Relaxed structures: Zn2Sn2P3Sb

One point defect at a time was put into Zn2Sn2P3Sb: P vacancy (site 1 of 2); Zn vacancy. The perfect cell has 32 atoms. Its lattice was held, and the atoms relaxed.

A neutral P vacancy (site 1 of 2) in Zn2Sn2P3Sb (C2), 32-atom cell, relaxed in r2SCAN:
{"group": "C2", "cell": {"a": 11.643, "b": 11.621, "c": 13.004, "beta": 116.56}, "sites": [["P", "2a", 0, 0.3555, 0], ["P", "2a", 0, 0.8577, 0], ["P", "2b", 0, 0.103, 0.5], ["P", "4c", 0.129, 0.3639, 0.7527], ["P", "4c", 0.1303, 0.8678, 0.7468], ["P", "4c", 0.1306, 0.1211, 0.2462], ["P", "4c", 0.135, 0.6202, 0.2526], ["Sb", "4c", 0.2368, 0.8774, 0.4946], ["Sb", "4c", 0.2474, 0.6356, 0.9975], ["Sn", "4c", 0.0358, 0.7124, 0.3803], ["Sn", "4c", 0.0484, 0.4878, 0.8704], ["Sn", "4c", 0.0579, 0.9853, 0.8718], ["Sn", "4c", 0.0587, 0.2349, 0.3769], ["Zn", "4c", 0.1795, 0.7517, 0.1343], ["Zn", "4c", 0.1842, 0.0029, 0.6373], ["Zn", "4c", 0.1846, 0.2584, 0.1354], ["Zn", "4c", 0.2147, 0.4799, 0.6593]]}

A neutral P vacancy (site 1 of 2) in Zn2Sn2P3Sb (C2), 32-atom cell, relaxed in PBEsol:
{"group": "C2", "cell": {"a": 11.578, "b": 11.553, "c": 12.945, "beta": 116.56}, "sites": [["P", "2a", 0, 0.3539, 0], ["P", "2a", 0, 0.8563, 0], ["P", "2b", 0, 0.1017, 0.5], ["P", "4c", 0.1291, 0.364, 0.7522], ["P", "4c", 0.1301, 0.867, 0.7457], ["P", "4c", 0.1323, 0.1218, 0.2464], ["P", "4c", 0.1361, 0.6202, 0.2536], ["Sb", "4c", 0.2333, 0.8775, 0.4928], ["Sb", "4c", 0.2477, 0.6375, 0.9983], ["Sn", "4c", 0.0335, 0.7083, 0.3809], ["Sn", "4c", 0.0485, 0.488, 0.8707], ["Sn", "4c", 0.0572, 0.9852, 0.8712], ["Sn", "4c", 0.0601, 0.2353, 0.3779], ["Zn", "4c", 0.1797, 0.7526, 0.136], ["Zn", "4c", 0.1839, 0.0028, 0.6375], ["Zn", "4c", 0.1848, 0.259, 0.136], ["Zn", "4c", 0.2114, 0.4823, 0.6574]]}

A neutral Zn vacancy in Zn2Sn2P3Sb (C2), 32-atom cell, relaxed in r2SCAN:
31
Lattice="-2.6023 5.8105 5.2075 2.6023 5.8105 -5.2075 -10.4017 -5.8105 -5.2056" pbc="T T T"
P -6.613 1.683 -6.396
P 0.007 4.475 -6.392
Zn -1.798 2.986 -5.939
Sb -8.822 0.381 -5.804
Sb -3.942 4.3 -5.204
Zn 0.349 5.874 -4.474
Zn -6.087 3.023 -4.416
P -1.277 1.653 -3.984
P -7.901 4.48 -3.983
P -7.775 -1.276 -3.945
Sn -9.908 2.84 -3.477
Sn -9.849 -2.605 -3.2
Sn -3.309 6.122 -3.199
Sn -3.255 0.231 -3.095
P -5.223 1.77 -2.588
P 1.292 4.609 -2.641
P -5.322 7.566 -2.572
Sn -7.207 0.315 -1.968
Sn -0.693 3.171 -1.993
Sn -7.251 5.977 -2.045
Sn -0.544 8.709 -1.738
P -9.209 1.664 -1.221
P -2.678 4.585 -1.224
Zn -10.864 0.064 -0.684
Zn -4.418 2.977 -0.693
Sb -0.055 1.382 0.021
Sb -6.533 4.328 0.048
Zn -8.642 2.932 0.699
Zn -2.359 5.689 0.836
P -3.908 1.68 1.246
P -1.356 4.68 2.66

A neutral Zn vacancy in Zn2Sn2P3Sb (C2), 32-atom cell, relaxed in PBEsol:
31
Lattice="-2.5888 5.7763 5.1778 2.5888 5.7763 -5.1778 -10.3557 -5.7763 -5.1797" pbc="T T T"
P -6.605 1.687 -6.337
P 0.015 4.442 -6.344
Zn -1.779 2.961 -5.916
Sb -8.822 0.398 -5.766
Sb -3.923 4.25 -5.181
Zn -6.068 3.002 -4.384
Zn 0.333 5.825 -4.433
P -1.265 1.645 -3.978
P -7.868 4.458 -3.97
P -7.742 -1.259 -3.936
Sn -9.86 2.813 -3.487
Sn -9.802 -2.592 -3.184
Sn -3.306 6.089 -3.187
Sn -3.232 0.222 -3.085
P -5.189 1.77 -2.571
P 1.294 4.579 -2.636
P -5.315 7.536 -2.56
Sn -7.174 0.315 -1.959
Sn -0.683 3.147 -1.981
Sn -7.238 5.946 -2.019
Sn -0.521 8.662 -1.727
P -9.178 1.668 -1.221
P -2.665 4.56 -1.214
Zn -10.803 0.066 -0.683
Zn -4.376 2.958 -0.694
Sb -0.061 1.343 0.026
Sb -6.498 4.271 0.045
Zn -8.622 2.922 0.695
Zn -2.332 5.668 0.823
P -3.882 1.675 1.239
P -1.344 4.672 2.649
